Relaxed structures: CoNi3Cu2Sn2

Hydrostatic pressure was applied to CoNi3Cu2Sn2. The atoms and the lattice relaxed at each pressure.

CoNi3Cu2Sn2 (Fmmm), relaxed in r2SCAN (our DFT code):
{"group": "Fmmm", "cell": {"a": 7.079, "b": 7.6, "c": 7.651}, "sites": [["Co", "4b", 0, 0, 0.5], ["Cu", "8d", 0.25, 0, 0.25], ["Ni", "4a", 0, 0, 0], ["Ni", "8c", 0, 0.25, 0.25], ["Sn", "8e", 0.25, 0.25, 0]]}

CoNi3Cu2Sn2 (Fmmm), relaxed in r2SCAN+SOC (our DFT code):
{"group": "Fmmm", "cell": {"a": 7.081, "b": 7.598, "c": 7.651}, "sites": [["Co", "4b", 0, 0, 0.5], ["Cu", "8d", 0.25, 0, 0.25], ["Ni", "4a", 0, 0, 0], ["Ni", "8c", 0, 0.25, 0.25], ["Sn", "8e", 0.25, 0.25, 0]]}

CoNi3Cu2Sn2 (Fmmm), relaxed in SCAN+rVV10 (VASP):
{"group": "Fmmm", "cell": {"a": 7.064, "b": 7.553, "c": 7.589}, "sites": [["Co", "4b", 0, 0, 0.5], ["Cu", "8d", 0.25, 0, 0.25], ["Ni", "4a", 0, 0, 0], ["Ni", "8c", 0, 0.25, 0.25], ["Sn", "8e", 0.25, 0.25, 0]]}

CoNi3Cu2Sn2 (Fmmm), relaxed in HISS (our DFT code):
{"group": "Fmmm", "cell": {"a": 6.808, "b": 7.693, "c": 7.782}, "sites": [["Co", "4b", 0, 0, 0.5], ["Cu", "8d", 0.25, 0, 0.25], ["Ni", "4a", 0, 0, 0], ["Ni", "8c", 0, 0.25, 0.25], ["Sn", "8e", 0.25, 0.25, 0]]}

CoNi3Cu2Sn2 (Fmmm), relaxed in HSE06 (our DFT code):
{"group": "Fmmm", "cell": {"a": 6.925, "b": 7.677, "c": 7.777}, "sites": [["Co", "4b", 0, 0, 0.5], ["Cu", "8d", 0.25, 0, 0.25], ["Ni", "4a", 0, 0, 0], ["Ni", "8c", 0, 0.25, 0.25], ["Sn", "8e", 0.25, 0.25, 0]]}

CoNi3Cu2Sn2 (Fmmm), relaxed in WC (SIESTA):
{"group": "Fmmm", "cell": {"a": 7.078, "b": 7.589, "c": 7.636}, "sites": [["Co", "4b", 0, 0, 0.5], ["Cu", "8d", 0.25, 0, 0.25], ["Ni", "4a", 0, 0, 0], ["Ni", "8c", 0, 0.25, 0.25], ["Sn", "8e", 0.25, 0.25, 0]]}

CoNi3Cu2Sn2 (Fmmm), at 1.5 GPa, relaxed in r2SCAN (our DFT code):
{"group": "Fmmm", "cell": {"a": 7.061, "b": 7.578, "c": 7.629}, "sites": [["Co", "4b", 0, 0, 0.5], ["Cu", "8d", 0.25, 0, 0.25], ["Ni", "4a", 0, 0, 0], ["Ni", "8c", 0, 0.25, 0.25], ["Sn", "8e", 0.25, 0.25, 0]]}

CoNi3Cu2Sn2 (Fmmm), at 1.5 GPa, relaxed in PBEsol (our DFT code):
{"group": "Fmmm", "cell": {"a": 7.061, "b": 7.54, "c": 7.588}, "sites": [["Co", "4b", 0, 0, 0.5], ["Cu", "8d", 0.25, 0, 0.25], ["Ni", "4a", 0, 0, 0], ["Ni", "8c", 0, 0.25, 0.25], ["Sn", "8e", 0.25, 0.25, 0]]}

CoNi3Cu2Sn2 (Fmmm), at 1.5 GPa, relaxed in HISS (our DFT code):
{"group": "Fmmm", "cell": {"a": 6.793, "b": 7.668, "c": 7.756}, "sites": [["Co", "4b", 0, 0, 0.5], ["Cu", "8d", 0.25, 0, 0.25], ["Ni", "4a", 0, 0, 0], ["Ni", "8c", 0, 0.25, 0.25], ["Sn", "8e", 0.25, 0.25, 0]]}

CoNi3Cu2Sn2 (Fmmm), at 1.5 GPa, relaxed in WC (SIESTA):
{"group": "Fmmm", "cell": {"a": 7.054, "b": 7.572, "c": 7.623}, "sites": [["Co", "4b", 0, 0, 0.5], ["Cu", "8d", 0.25, 0, 0.25], ["Ni", "4a", 0, 0, 0], ["Ni", "8c", 0, 0.25, 0.25], ["Sn", "8e", 0.25, 0.25, 0]]}

CoNi3Cu2Sn2 (Fmmm), at 3 GPa, relaxed in r2SCAN (our DFT code):
{"group": "Fmmm", "cell": {"a": 7.043, "b": 7.557, "c": 7.607}, "sites": [["Co", "4b", 0, 0, 0.5], ["Cu", "8d", 0.25, 0, 0.25], ["Ni", "4a", 0, 0, 0], ["Ni", "8c", 0, 0.25, 0.25], ["Sn", "8e", 0.25, 0.25, 0]]}

CoNi3Cu2Sn2 (Fmmm), at 3 GPa, relaxed in PBEsol (our DFT code):
{"group": "Fmmm", "cell": {"a": 7.043, "b": 7.52, "c": 7.567}, "sites": [["Co", "4b", 0, 0, 0.5], ["Cu", "8d", 0.25, 0, 0.25], ["Ni", "4a", 0, 0, 0], ["Ni", "8c", 0, 0.25, 0.25], ["Sn", "8e", 0.25, 0.25, 0]]}

CoNi3Cu2Sn2 (Fmmm), at 3 GPa, relaxed in HISS (our DFT code):
{"group": "Fmmm", "cell": {"a": 6.78, "b": 7.645, "c": 7.732}, "sites": [["Co", "4b", 0, 0, 0.5], ["Cu", "8d", 0.25, 0, 0.25], ["Ni", "4a", 0, 0, 0], ["Ni", "8c", 0, 0.25, 0.25], ["Sn", "8e", 0.25, 0.25, 0]]}

CoNi3Cu2Sn2 (Fmmm), at 3 GPa, relaxed in WC (SIESTA):
{"group": "Fmmm", "cell": {"a": 7.021, "b": 7.556, "c": 7.615}, "sites": [["Co", "4b", 0, 0, 0.5], ["Cu", "8d", 0.25, 0, 0.25], ["Ni", "4a", 0, 0, 0], ["Ni", "8c", 0, 0.25, 0.25], ["Sn", "8e", 0.25, 0.25, 0]]}

CoNi3Cu2Sn2 (Fmmm), at 6 GPa, relaxed in r2SCAN (our DFT code):
{"group": "Fmmm", "cell": {"a": 7.009, "b": 7.518, "c": 7.566}, "sites": [["Co", "4b", 0, 0, 0.5], ["Cu", "8d", 0.25, 0, 0.25], ["Ni", "4a", 0, 0, 0], ["Ni", "8c", 0, 0.25, 0.25], ["Sn", "8e", 0.25, 0.25, 0]]}

CoNi3Cu2Sn2 (Fmmm), at 6 GPa, relaxed in PBEsol (our DFT code):
{"group": "Fmmm", "cell": {"a": 7.011, "b": 7.482, "c": 7.527}, "sites": [["Co", "4b", 0, 0, 0.5], ["Cu", "8d", 0.25, 0, 0.25], ["Ni", "4a", 0, 0, 0], ["Ni", "8c", 0, 0.25, 0.25], ["Sn", "8e", 0.25, 0.25, 0]]}

CoNi3Cu2Sn2 (Fmmm), at 6 GPa, relaxed in r2SCAN+SOC (our DFT code):
{"group": "Fmmm", "cell": {"a": 7.011, "b": 7.516, "c": 7.565}, "sites": [["Co", "4b", 0, 0, 0.5], ["Cu", "8d", 0.25, 0, 0.25], ["Ni", "4a", 0, 0, 0], ["Ni", "8c", 0, 0.25, 0.25], ["Sn", "8e", 0.25, 0.25, 0]]}

CoNi3Cu2Sn2 (Fmmm), at 6 GPa, relaxed in SCAN+rVV10 (VASP):
{"group": "Fmmm", "cell": {"a": 6.988, "b": 7.481, "c": 7.521}, "sites": [["Co", "4b", 0, 0, 0.5], ["Cu", "8d", 0.25, 0, 0.25], ["Ni", "4a", 0, 0, 0], ["Ni", "8c", 0, 0.25, 0.25], ["Sn", "8e", 0.25, 0.25, 0]]}

CoNi3Cu2Sn2 (Fmmm), at 6 GPa, relaxed in HISS (our DFT code):
{"group": "Fmmm", "cell": {"a": 6.753, "b": 7.6, "c": 7.686}, "sites": [["Co", "4b", 0, 0, 0.5], ["Cu", "8d", 0.25, 0, 0.25], ["Ni", "4a", 0, 0, 0], ["Ni", "8c", 0, 0.25, 0.25], ["Sn", "8e", 0.25, 0.25, 0]]}

CoNi3Cu2Sn2 (Fmmm), at 6 GPa, relaxed in HSE06 (our DFT code):
{"group": "Fmmm", "cell": {"a": 6.861, "b": 7.586, "c": 7.679}, "sites": [["Co", "4b", 0, 0, 0.5], ["Cu", "8d", 0.25, 0, 0.25], ["Ni", "4a", 0, 0, 0], ["Ni", "8c", 0, 0.25, 0.25], ["Sn", "8e", 0.25, 0.25, 0]]}

CoNi3Cu2Sn2 (Fmmm), at 6 GPa, relaxed in WC (SIESTA):
{"group": "Fmmm", "cell": {"a": 6.967, "b": 7.53, "c": 7.579}, "sites": [["Co", "4b", 0, 0, 0.5], ["Cu", "8d", 0.25, 0, 0.25], ["Ni", "4a", 0, 0, 0], ["Ni", "8c", 0, 0.25, 0.25], ["Sn", "8e", 0.25, 0.25, 0]]}
